Relaxed structures: TiAl

Shear strain was applied to TiAl between [001] and [010]. The strain is the decrease of the right angle between them, in hundredths of a radian. Indices refer to the conventional cell of the ordered crystal (P2/m). Only the atoms relaxed in the strained cells.

TiAl (P2/m), unstable to distortion according to a learned potential, relaxed in PBEsol (VASP):
{"group": "P2/m", "cell": {"a": 4.56, "b": 3.074, "c": 7.088, "beta": 106.37}, "sites": [["Al", "1e", 0.5, 0.5, 0], ["Al", "2m", 0.3924, 0, 0.6775], ["Ti", "1a", 0, 0, 0], ["Ti", "2n", 0.1208, 0.5, 0.3408]]}

TiAl (P2/m), +1.5% shear strain between [001] and [010], relaxed in PBEsol (VASP):
{"group": "P-1", "cell": {"a": 3.074, "b": 4.561, "c": 7.088, "alpha": 73.63, "beta": 89.14, "gamma": 89.76}, "sites": [["Al", "1e", 0.5, 0.5, 0], ["Al", "2i", 0.0016, 0.6076, 0.6776], ["Ti", "1a", 0, 0, 0], ["Ti", "2i", 0.4973, 0.8792, 0.3408]]}

TiAl (P2/m), +3% shear strain between [001] and [010], relaxed in PBEsol (VASP):
{"group": "P-1", "cell": {"a": 3.074, "b": 4.561, "c": 7.089, "alpha": 73.63, "beta": 88.28, "gamma": 89.52}, "sites": [["Al", "1e", 0.5, 0.5, 0], ["Al", "2i", 0.0032, 0.6075, 0.6776], ["Ti", "1a", 0, 0, 0], ["Ti", "2i", 0.4947, 0.8793, 0.3407]]}

TiAl (P2/m), +4.5% shear strain between [001] and [010], relaxed in PBEsol (VASP):
{"group": "P-1", "cell": {"a": 3.075, "b": 4.561, "c": 7.09, "alpha": 73.63, "beta": 87.42, "gamma": 89.27}, "sites": [["Al", "1e", 0.5, 0.5, 0], ["Al", "2i", 0.005, 0.6073, 0.6777], ["Ti", "1a", 0, 0, 0], ["Ti", "2i", 0.4918, 0.8795, 0.3406]]}
